Relaxed structures: VF3

One point defect at a time was put into VF3: F vacancy; F interstitial; H interstitial. The perfect cell has 32 atoms. Its lattice was held, and the atoms relaxed.

VF3 (Pm-3m), spin-polarized, relaxed in r2SCAN+rVV10:
{"group": "Pm-3m", "cell": {"a": 3.837}, "sites": [["F", "3d", 0, 0, 0.5], ["V", "1a", 0, 0, 0]]}

A neutral F vacancy in VF3 (Pm-3m), 32-atom cell, spin-polarized, relaxed in r2SCAN:
{"group": "P4/mmm", "cell": {"a": 7.691, "c": 7.691}, "sites": [["F", "1a", 0, 0, 0], ["F", "1c", 0.5, 0.5, 0], ["F", "1d", 0.5, 0.5, 0.5], ["F", "2e", 0, 0.5, 0.5], ["F", "2f", 0, 0.5, 0], ["F", "8s", 0, 0.2437, 0.2695], ["F", "8t", 0.2511, 0.5, 0.2492], ["V", "2g", 0, 0, 0.2461], ["V", "2h", 0.5, 0.5, 0.2498], ["V", "4i", 0, 0.5, 0.2513]]}

A neutral F vacancy in VF3 (Pm-3m), 32-atom cell, spin-polarized, relaxed in PBEsol:
{"group": "P4/mmm", "cell": {"a": 7.666, "c": 7.666}, "sites": [["F", "1a", 0, 0, 0], ["F", "1c", 0.5, 0.5, 0], ["F", "1d", 0.5, 0.5, 0.5], ["F", "2e", 0, 0.5, 0.5], ["F", "2f", 0, 0.5, 0], ["F", "8s", 0, 0.2486, 0.2641], ["F", "8t", 0.25, 0.5, 0.2492], ["V", "2g", 0, 0, 0.2483], ["V", "2h", 0.5, 0.5, 0.2499], ["V", "4i", 0, 0.5, 0.2512]]}

A neutral F vacancy in VF3 (Pm-3m), 32-atom cell, spin-polarized, relaxed in r2SCAN+rVV10:
{"group": "P4/mmm", "cell": {"a": 7.674, "c": 7.674}, "sites": [["F", "1a", 0, 0, 0], ["F", "1c", 0.5, 0.5, 0], ["F", "1d", 0.5, 0.5, 0.5], ["F", "2e", 0, 0.5, 0.5], ["F", "2f", 0, 0.5, 0], ["F", "8s", 0, 0.244, 0.2701], ["F", "8t", 0.2511, 0.5, 0.2492], ["V", "2g", 0, 0, 0.2467], ["V", "2h", 0.5, 0.5, 0.2498], ["V", "4i", 0, 0.5, 0.2514]]}

A neutral F interstitial in VF3 (Pm-3m), 32-atom cell, spin-polarized, relaxed in PBEsol:
{"group": "Pm-3m", "cell": {"a": 7.666}, "sites": [["F", "1a", 0, 0, 0], ["F", "12i", 0, 0.2584, 0.2584], ["F", "12j", 0.251, 0.251, 0.5], ["V", "8g", 0.2485, 0.2485, 0.2485]]}

A neutral H interstitial in VF3 (Pm-3m), 32-atom cell, spin-polarized, relaxed in r2SCAN:
{"group": "Pm-3m", "cell": {"a": 7.691}, "sites": [["F", "12i", 0, 0.251, 0.251], ["F", "12j", 0.2502, 0.2502, 0.5], ["H", "1a", 0, 0, 0], ["V", "8g", 0.2501, 0.2501, 0.2501]]}

A neutral H interstitial in VF3 (Pm-3m), 32-atom cell, spin-polarized, relaxed in PBEsol:
{"group": "Pm-3m", "cell": {"a": 7.666}, "sites": [["F", "12i", 0, 0.2512, 0.2512], ["F", "12j", 0.2502, 0.2502, 0.5], ["H", "1a", 0, 0, 0], ["V", "8g", 0.2501, 0.2501, 0.2501]]}

A neutral H interstitial in VF3 (Pm-3m), 32-atom cell, spin-polarized, relaxed in r2SCAN+rVV10:
{"group": "Pm-3m", "cell": {"a": 7.674}, "sites": [["F", "12i", 0, 0.2511, 0.2511], ["F", "12j", 0.2502, 0.2502, 0.5], ["H", "1a", 0, 0, 0], ["V", "8g", 0.2501, 0.2501, 0.2501]]}
